Mg2PbBe2Te5 (R3m)

Mg2PbBe2Te5 was built from Mg2PbZn2Te5 (R3m; itself made from CdZn4Se5 by substitution) by replacing Zn by Be.

Method
VASP relaxed the cell in r2SCAN, with PBE PAW potentials (Be, Mg, Te, Pb_d), a 450 eV cutoff, Gaussian smearing of 0.02 eV. That geometry also served for the hybrid HSE06 (VASP). A copy was also relaxed with PBEsol (VASP).

Computing times, on virtual CPUs of a shared Intel Xeon server
Method | k-points | One run
r2SCAN (VASP) | 7×7×7 | 3.3 min on 6 CPUs
PBEsol (VASP) | 7×7×7 | 3.6 min on 1 CPU
MGGAC (VASP) | 7×7×7 | 6.6 min on 2 CPUs
HSE06 (VASP) | 4×4×4 | 3.7 min on 16 CPUs
One run is the wall time to compute the 10-atom cell from scratch, at fixed geometry with those k-points, plus any analysis of its bands, orbitals and charges, which differs between methods.

A machine-learned potential finds that this structure, once disturbed, distorts and gains at least 41 meV per atom. Spin-orbit coupling is left out of the properties listed below, though the crystal holds Pb and Te.

Properties
Method | Band gap (eV) | Formation energy (eV/atom) | Volume per atom (Å³) | Harmonic-mean electron mass (m_e)
r2SCAN | 0.86 | −0.565 | 31.03 | 0.845
HSE06 | 1.17 | n/a | n/a | n/a
PBEsol | 0.55 | −0.392 | 30.28 | 0.761

In r2SCAN the gap is indirect; the valence edge is mainly Te p; the conduction edge is mainly Pb p and Te p. mBJ in the program VASP has no result, as it failed a test of convergence.

Stability
At 0 K, the machine-learned potential PET-MAD-S 1.6 finds a vibration that is very soft or unstable.

Structure
{"space_group": "R3m (No. 160, hexagonal axes)", "abc_angstrom": [4.311, 4.311, 57.834], "angles": [90, 90, 120], "sites": [["Mg", "3a", 0, 0, 0.1938], ["Mg", "3a", 0, 0, 0.5945], ["Be", "3a", 0, 0, 0.4107], ["Be", "3a", 0, 0, 0.799], ["Te", "3a", 0, 0, 0.0648], ["Te", "3a", 0, 0, 0.4533], ["Te", "3a", 0, 0, 0.8417], ["Te", "3a", 0, 0, 0.2424], ["Te", "3a", 0, 0, 0.6431], ["Pb", "3a", 0, 0, 0.0066]]}